Relaxed structures: Ca2La4Sn2ON

In Ca2La4Sn2ON, every Sn atom was replaced by Mn, Ge, Hf or Pb. Each began in the structure of Ca2La4Sn2ON, and the atoms and the lattice relaxed within its symmetry.

Ca2La4Mn2ON (I4/mmm), spin-polarized, relaxed in PBEsol:
{"group": "I4/mmm", "cell": {"a": 7.132, "c": 9.347}, "sites": [["Ca", "4e", 0, 0, 0.2539], ["La", "8h", 0.2449, 0.2449, 0], ["Mn", "4d", 0, 0.5, 0.25], ["N", "2a", 0, 0, 0], ["O", "2b", 0, 0, 0.5]]}

Ca2La4Mn2ON (I4/mmm), spin-polarized, relaxed in HSE06:
{"group": "I4/mmm", "cell": {"a": 7.306, "c": 9.773}, "sites": [["Ca", "4e", 0, 0, 0.2578], ["La", "8h", 0.2417, 0.2417, 0], ["Mn", "4d", 0, 0.5, 0.25], ["N", "2a", 0, 0, 0], ["O", "2b", 0, 0, 0.5]]}

Ca2La4Ge2ON (I4/mmm), unstable to distortion according to a learned potential, relaxed in PBEsol:
{"group": "I4/mmm", "cell": {"a": 6.991, "c": 9.436}, "sites": [["Ca", "4e", 0, 0, 0.2513], ["Ge", "4d", 0, 0.5, 0.25], ["La", "8h", 0.2473, 0.2473, 0], ["N", "2a", 0, 0, 0], ["O", "2b", 0, 0, 0.5]]}

Ca2La4Ge2ON (I4/mmm), unstable to distortion according to a learned potential, relaxed in HSE06:
{"group": "I4/mmm", "cell": {"a": 7.076, "c": 9.52}, "sites": [["Ca", "4e", 0, 0, 0.2516], ["Ge", "4d", 0, 0.5, 0.25], ["La", "8h", 0.2467, 0.2467, 0], ["N", "2a", 0, 0, 0], ["O", "2b", 0, 0, 0.5]]}

Ca2La4Hf2ON (I4/mmm), relaxed in PBEsol:
{"group": "I4/mmm", "cell": {"a": 7.209, "c": 9.332}, "sites": [["Ca", "4e", 0, 0, 0.2544], ["Hf", "4d", 0, 0.5, 0.25], ["La", "8h", 0.2445, 0.2445, 0], ["N", "2a", 0, 0, 0], ["O", "2b", 0, 0, 0.5]]}

Ca2La4Hf2ON (I4/mmm), relaxed in HSE06:
{"group": "I4/mmm", "cell": {"a": 7.384, "c": 9.443}, "sites": [["Ca", "4e", 0, 0, 0.2582], ["Hf", "4d", 0, 0.5, 0.25], ["La", "8h", 0.2388, 0.2388, 0], ["N", "2a", 0, 0, 0], ["O", "2b", 0, 0, 0.5]]}

Ca2La4Pb2ON (I4/mmm), relaxed in PBEsol:
{"group": "I4/mmm", "cell": {"a": 7.107, "c": 9.791}, "sites": [["Ca", "4e", 0, 0, 0.2508], ["La", "8h", 0.247, 0.247, 0], ["N", "2a", 0, 0, 0], ["O", "2b", 0, 0, 0.5], ["Pb", "4d", 0, 0.5, 0.25]]}

Ca2La4Pb2ON (I4/mmm), relaxed in HSE06:
{"group": "I4/mmm", "cell": {"a": 7.195, "c": 9.882}, "sites": [["Ca", "4e", 0, 0, 0.2512], ["La", "8h", 0.2463, 0.2463, 0], ["N", "2a", 0, 0, 0], ["O", "2b", 0, 0, 0.5], ["Pb", "4d", 0, 0.5, 0.25]]}

Ca2La4Pb2ON (I4/mmm), held on the lattice of Ca2La4Sn2ON, relaxed in r2SCAN:
{"group": "I4/mmm", "cell": {"a": 7.174, "c": 9.828}, "sites": [["Ca", "4e", 0, 0, 0.2513], ["La", "8h", 0.2466, 0.2466, 0], ["N", "2a", 0, 0, 0], ["O", "2b", 0, 0, 0.5], ["Pb", "4d", 0, 0.5, 0.25]]}

Ca2La4Pb2ON (I4/mmm), held on the lattice of Ca2La4Sn2ON, relaxed in PBEsol:
{"group": "I4/mmm", "cell": {"a": 7.084, "c": 9.707}, "sites": [["Ca", "4e", 0, 0, 0.251], ["La", "8h", 0.2471, 0.2471, 0], ["N", "2a", 0, 0, 0], ["O", "2b", 0, 0, 0.5], ["Pb", "4d", 0, 0.5, 0.25]]}

Ca2La4Pb2ON (I4/mmm), held on the lattice of Ca2La4Sn2ON, relaxed in HSE06:
{"group": "I4/mmm", "cell": {"a": 7.171, "c": 9.799}, "sites": [["Ca", "4e", 0, 0, 0.2514], ["La", "8h", 0.2464, 0.2464, 0], ["N", "2a", 0, 0, 0], ["O", "2b", 0, 0, 0.5], ["Pb", "4d", 0, 0.5, 0.25]]}
